Cu2AgZn (Pm)

This crystal was modelled from Au2AgZn (Pm) by replacing Au by Cu.

How was it computed?
The geometry is from PBEsol (our DFT code, 420 eV cutoff) under symmetry constraints. Values from the hybrid HSE06 (our DFT code) follow a separate relaxation.

Computing times, on virtual CPUs of a shared AMD EPYC server
Method | k-points | One run
PBEsol (our DFT code) | 13×8×7 | 68 s on 1 CPU
r2SCAN (our DFT code) | 13×8×7 | 53 s on 1 CPU
HSE06 (our DFT code) | 11×7×6 | 2.1 min on 2 CPUs
One run is the wall time to compute the 4-atom cell from scratch, at fixed geometry with those k-points, plus any analysis of its bands, orbitals and charges, which differs between methods.

The cell's proportions changed by 26% as it relaxed. The relaxed crystal lies within 0.1 Å of the higher symmetry Pmm2. In a test of crystals so near a higher symmetry, about one in twenty had stopped over 1 meV per atom short of its minimum. The plasma energy is the unscreened one, from the bands' slopes on the Fermi surface, which was sampled on a fine grid of its own, and not on the k-mesh. It is not the plasmon's energy, which is shifted by transitions between bands. Among metals that have been measured, Drude fits to optical data mostly come within 10% of such values for simple and noble metals. They are up to about 40% lower for transition metals and their compounds, and lower still for strongly correlated ones. The mean over directions is a root mean square. The product ρλ of resistivity and mean free path follows from the Fermi surface alone, which was sampled on a fine grid of its own, and not on the k-mesh. It assumes one mean free path λ for all electrons, and gives neither ρ nor λ by itself. The smaller it is, the less resistivity a thin film's or wire's surfaces add. As a guide to real films it is rough: among metals that have been measured, fits to resistivity against thickness match it for some, and are larger for most, at times tenfold. The mean over directions is a harmonic one. HSE06 tends to make a metal's bands too wide and its moments too large, so a GGA is often nearer to measurement.

Where are the atoms?
The crystal is monoclinic (Pm). Its primitive cell in POSCAR format:
Cu2AgZn
1.0
2.6868 0 -0.4041
0 4.3055 0
-1.9818 0 4.8801
Zn Ag Cu
1 1 2
Direct
0.6631 0.5 0.6936
0.0226 0 0.0477
0.0194 0 0.5454
0.6883 0.5 0.2165

What is known of its stability?
At 0 K, PBEsol finds no imaginary vibration in a supercell of 120 atoms.

What does the calculation predict?
Formation energy (eV/atom): PBEsol gives 0.001, HSE06 gives −0.015
Volume per atom (Å³): PBEsol gives 13.25, HSE06 gives 14.05
Drude plasma energy (mean over directions), in eV: PBEsol gives 7.82
Resistivity times mean free path, ρλ (mean over directions), in 10⁻¹⁶ Ω m²: PBEsol gives 9.21

It has no band gap in PBEsol. It has none in HSE06 either. GAM in the program VASP has no result, as its relaxation didn't settle in 14 steps.